Trigonal Sn2ZrMo2S10 from first principles

This crystal was derived from Sn2VMo2S10 (P-3m1; itself made from SnS2 by substitution) by replacing V by Nb, then replacing Nb by Zr.

Structure relaxed by rVV10 in a DFT program. Also run on that structure: r2SCAN.

Computing times, on virtual CPUs of a shared Intel Xeon (Granite Rapids) server
Method | k-points | Work | Runs | Total CPU time
rVV10 | 10×10×1 | 3 cells of 15 atoms, relaxed | 24 | 24 min
r2SCAN | 10×10×1 | 3 cells of 15 atoms, fixed geometry | 11 | 9 min
This crystal was computed as one of a series. A total includes any relaxation, mostly from another method's geometry, and further runs for band edges, spin states, other properties or references, whose cells and meshes can differ.

A machine-learned potential finds that this structure, once disturbed, distorts and gains at least 46 meV per atom. The formation energy's elemental references include the S8 molecule. The density of states is a broadened average over interpolated bands, and can be 20% or more from the value at the Fermi level itself. The spins were started parallel, and another order may lie lower. The geometry comes from the rVV10 functional, which tends to make lattice constants too large, by up to about 3%.

The crystal is trigonal (P-3m1). Its primitive cell in POSCAR format:
Sn2ZrMo2S10
1.0
3.5696 0 0
-1.7848 3.0914 0
0 0 29.068
S Zr Mo Sn
10 1 2 2
Direct
0.3333 0.6667 0.0523
0.6667 0.3333 0.1487
0.3333 0.6667 0.2462
0.6667 0.3333 0.3423
0.3333 0.6667 0.4487
0.6667 0.3333 0.5513
0.3333 0.6667 0.6577
0.6667 0.3333 0.7538
0.3333 0.6667 0.8513
0.6667 0.3333 0.9477
0 0 0
0 0 0.1974
0 0 0.8026
0 0 0.3955
0 0 0.6045

Property | Method and value
Formation energy (eV/atom) | rVV10 gives −0.743
Spin moment per atom (μB) | rVV10 gives 0.02, r2SCAN gives 0.02
Volume per atom (Å³) | rVV10 gives 21.38
Density of states within 0.4 eV of E_F (states/eV per atom) | rVV10 gives 0.37, r2SCAN gives 0.31

It has no band gap in rVV10, and the states at the Fermi level are mainly Mo d and S p.